Relaxed structures: SrHOBr

In SrHOBr, a fraction x of the Sr atoms was replaced by Ba. Every composition used one cell of 12 atoms with 3 of these sites, and the atoms and the lattice relaxed.

SrHOBr (P3m1), relaxed in r2SCAN (our DFT code):
{"group": "P3m1", "cell": {"a": 4.193, "c": 5.121}, "sites": [["Br", "1c", "2/3", "1/3", 0.6024], ["H", "1b", "1/3", "2/3", 0.3093], ["O", "1b", "1/3", "2/3", 0.1205], ["Sr", "1a", 0, 0, 0.0127]]}

SrHOBr (P3m1), relaxed in PBEsol (our DFT code):
{"group": "P3m1", "cell": {"a": 4.139, "c": 5.101}, "sites": [["Br", "1c", "2/3", "1/3", 0.6014], ["H", "1b", "1/3", "2/3", 0.3136], ["O", "1b", "1/3", "2/3", 0.1214], ["Sr", "1a", 0, 0, 0.0086]]}

SrHOBr (P3m1), relaxed in r2SCAN+D4 (our DFT code):
{"group": "P3m1", "cell": {"a": 4.187, "c": 5.058}, "sites": [["Br", "1c", "2/3", "1/3", 0.5992], ["H", "1b", "1/3", "2/3", 0.3108], ["O", "1b", "1/3", "2/3", 0.1197], ["Sr", "1a", 0, 0, 0.0154]]}

SrHOBr (P3m1), relaxed in LDA (SIESTA):
{"group": "P3m1", "cell": {"a": 4.108, "c": 4.839}, "sites": [["Br", "1c", "2/3", "1/3", 0.5845], ["H", "1b", "1/3", "2/3", 0.3235], ["O", "1b", "1/3", "2/3", 0.1182], ["Sr", "1a", 0, 0, 0.0188]]}

BaSr2H3O3Br3 (R3), relaxed in PBEsol (our DFT code):
{"group": "R3", "cell": {"a": 7.282, "c": 15.491}, "sites": [["Ba", "3a", 0, 0, 0.9732], ["Br", "9b", 0.0005, 0.6568, 0.4668], ["H", "9b", 0.0119, 0.3822, 0.8969], ["O", "9b", 0.0036, 0.3604, 0.9595], ["Sr", "3a", 0, 0, 0.3441], ["Sr", "3a", 0, 0, 0.6683]]}

BaSr2H3O3Br3 (R3), relaxed in r2SCAN+D4 (our DFT code):
{"group": "R3", "cell": {"a": 7.373, "c": 15.439}, "sites": [["Ba", "3a", 0, 0, 0.9756], ["Br", "9b", 0.0049, 0.6618, 0.4671], ["H", "9b", 0.0103, 0.3736, 0.8975], ["O", "9b", 0.0035, 0.3588, 0.9598], ["Sr", "3a", 0, 0, 0.3409], ["Sr", "3a", 0, 0, 0.6653]]}

BaSr2H3O3Br3 (R3), relaxed in LDA (SIESTA):
{"group": "R3", "cell": {"a": 7.205, "c": 14.949}, "sites": [["Ba", "3a", 0, 0, 0.9757], ["Br", "9b", 0.0019, 0.6584, 0.4708], ["H", "9b", 0.0128, 0.3808, 0.8936], ["O", "9b", 0.0038, 0.3595, 0.9595], ["Sr", "3a", 0, 0, 0.3423], ["Sr", "3a", 0, 0, 0.6653]]}

Ba2SrH3O3Br3 (R3), relaxed in PBEsol (our DFT code):
{"group": "R3", "cell": {"a": 7.47, "c": 15.217}, "sites": [["Ba", "3a", 0, 0, 0.3176], ["Ba", "3a", 0, 0, 0.9809], ["Br", "9b", 0.0108, 0.672, 0.8036], ["H", "9b", 0.0391, 0.3672, 0.2293], ["O", "9b", 0.0246, 0.3567, 0.2934], ["Sr", "3a", 0, 0, 0.6777]]}

Ba2SrH3O3Br3 (R3), relaxed in r2SCAN+D4 (our DFT code):
{"group": "R3", "cell": {"a": 7.557, "c": 15.251}, "sites": [["Ba", "3a", 0, 0, 0.317], ["Ba", "3a", 0, 0, 0.9805], ["Br", "9b", 0.0103, 0.6738, 0.8035], ["H", "9b", 0.0356, 0.365, 0.2304], ["O", "9b", 0.0241, 0.3561, 0.2936], ["Sr", "3a", 0, 0, 0.6752]]}

Ba2SrH3O3Br3 (R3), relaxed in LDA (SIESTA):
{"group": "R3", "cell": {"a": 7.392, "c": 14.709}, "sites": [["Ba", "3a", 0, 0, 0.3187], ["Ba", "3a", 0, 0, 0.9808], ["Br", "9b", 0.0097, 0.6715, 0.8071], ["H", "9b", 0.038, 0.3657, 0.2262], ["O", "9b", 0.0238, 0.356, 0.2934], ["Sr", "3a", 0, 0, 0.6753]]}

BaHOBr (P3m1), relaxed in r2SCAN (our DFT code):
{"group": "P3m1", "cell": {"a": 4.497, "c": 5.019}, "sites": [["Ba", "1a", 0, 0, 0.9634], ["Br", "1c", "2/3", "1/3", 0.419], ["H", "1b", "1/3", "2/3", 0.69], ["O", "1b", "1/3", "2/3", 0.8826]]}

BaHOBr (P3m1), relaxed in PBEsol (our DFT code):
{"group": "P3m1", "cell": {"a": 4.436, "c": 4.955}, "sites": [["Ba", "1a", 0, 0, 0.0332], ["Br", "1c", "2/3", "1/3", 0.579], ["H", "1b", "1/3", "2/3", 0.3153], ["O", "1b", "1/3", "2/3", 0.1175]]}

BaHOBr (P3m1), relaxed in r2SCAN+D4 (our DFT code):
{"group": "P3m1", "cell": {"a": 4.487, "c": 4.976}, "sites": [["Ba", "1a", 0, 0, 0.9625], ["Br", "1c", "2/3", "1/3", 0.4205], ["H", "1b", "1/3", "2/3", 0.6889], ["O", "1b", "1/3", "2/3", 0.8832]]}

BaHOBr (P3m1), relaxed in LDA (SIESTA):
{"group": "P3m1", "cell": {"a": 4.395, "c": 4.776}, "sites": [["Ba", "1a", 0, 0, 0.9643], ["Br", "1c", "2/3", "1/3", 0.4314], ["H", "1b", "1/3", "2/3", 0.6757], ["O", "1b", "1/3", "2/3", 0.8836]]}
